Computed properties of Al3Ta3N8 (Pm)

This crystal was derived from Al3V3N8 (Pm; itself made from Si3N4 by substitution) by replacing V by Ta.

The geometry is from PBEsol (420 eV cutoff) under symmetry constraints. Single-point runs followed with the hybrid HSE06. Values from the machine-learned potential PET-OMat-S+D3(BJ) and r2SCAN follow a separate relaxation.

Computing times, on virtual CPUs of a shared Intel Xeon (Granite Rapids) server
Method | k-points | One run
PBEsol | 4×8×4 | 3 min on 1 CPU
r2SCAN | 4×8×4 | 83 s on 1 CPU
HSE06 | 2×4×2 | 1.9 min on 2 CPUs
PET-OMat-S+D3(BJ) | n/a | under 1 s on 1 CPU
One run is the wall time to compute the 14-atom cell from scratch, at fixed geometry with those k-points, plus any analysis of its bands, orbitals and charges, which differs between methods.

In PBEsol, the valence edge lies off the points of symmetry and was only roughly located, which at times puts the hole mass 10% or more off.

The crystal is monoclinic (Pm). Its primitive cell in POSCAR format:
Al3Ta3N8
1.0
-8.0329 0 0.0329
0 -3.3215 0
3.5213 0 6.9116
N Al Ta
8 3 3
Direct
0.3553 0 0.7224
0.6667 0.5 0.2938
0.9823 0 0.6282
0.2641 0.5 0.0049
0.6369 0.5 0.6296
0.3348 0 0.3537
0.0363 0.5 0.336
0.7363 0 0.9889
0.2211 0 0.8691
0.8357 0.5 0.5706
0.5833 0 0.7102
0.4165 0.5 0.2841
0.1479 0 0.4793
0.7829 0.5 0.1293

Al has 4 N at 1.85 to 1.99 Å.

At 0 K, PET-OMat-S+D3(BJ) finds it unstable against strain.

Band gap (eV): PBEsol gives 1.44, HSE06 gives 2.41, r2SCAN gives 1.81
Formation energy (eV/atom): PBEsol gives −1.041, PET-OMat-S+D3(BJ) gives −1.066, r2SCAN gives −1.190
Volume per atom (Å³): PBEsol gives 13.20, PET-OMat-S+D3(BJ) gives 13.18, r2SCAN gives 13.27
Harmonic-mean hole mass (m_e): PBEsol gives 2.84

In PBEsol the gap is indirect; the valence edge is mainly N p; the conduction edge is mainly Ta d.